MoAl3 (P63/mmc)

MoAl3 was built from MoCo3 (P63/mmc) by replacing Co by Al.

How was it computed?
The geometry is from r2SCAN (VASP, 500 eV cutoff) under symmetry constraints. Values from the machine-learned potential MACE-MPA-0 follow a separate relaxation.

Computing times, on virtual CPUs of a shared Intel Xeon server
Method | k-points | One run
r2SCAN (VASP) | 8×8×9 | 2.4 min on 2 CPUs
TM (VASP) | 8×8×9 | 12 min on 1 CPU
MACE-MPA-0 | n/a | under 1 s on 1 CPU
One run is the wall time to compute the 8-atom cell from scratch, at fixed geometry with those k-points, plus any analysis of its bands, orbitals and charges, which differs between methods.

A machine-learned potential finds that this structure, once disturbed, distorts and gains at least 51 meV per atom. The density of states is a broadened average over interpolated bands, and can be 20% or more from the value at the Fermi level itself.

What does the calculation predict?
Formation energy (eV/atom): r2SCAN gives −0.171, MACE-MPA-0 gives −0.189
Volume per atom (Å³): r2SCAN gives 14.90, MACE-MPA-0 gives 14.71
Bulk modulus (GPa): MACE-MPA-0 gives 171
Density of states at E_F (states/eV per atom): r2SCAN gives 0.68

It has no band gap in r2SCAN, and the states at the Fermi level are mainly Mo d. The force field EAM disagrees on the bulk modulus, giving 67 GPa.

What is known of its stability?
At 0 K, MACE-MPA-0 finds it unstable, with imaginary vibration at the zone centre (down to 122i cm⁻¹).

Where are the atoms?
The crystal is hexagonal (P63/mmc). Its primitive cell in extended XYZ format, in Å:
8
Lattice="5.5206 0 0 -2.7603 4.781 0 0 0 4.5171" pbc="T T T"
Al 2.76 3.19 1.129
Al 0 1.591 3.388
Al -1.382 3.985 3.388
Al 4.143 0.796 1.129
Al 1.378 0.796 1.129
Al 1.382 3.985 3.388
Mo 0 3.187 1.129
Mo 2.76 1.594 3.388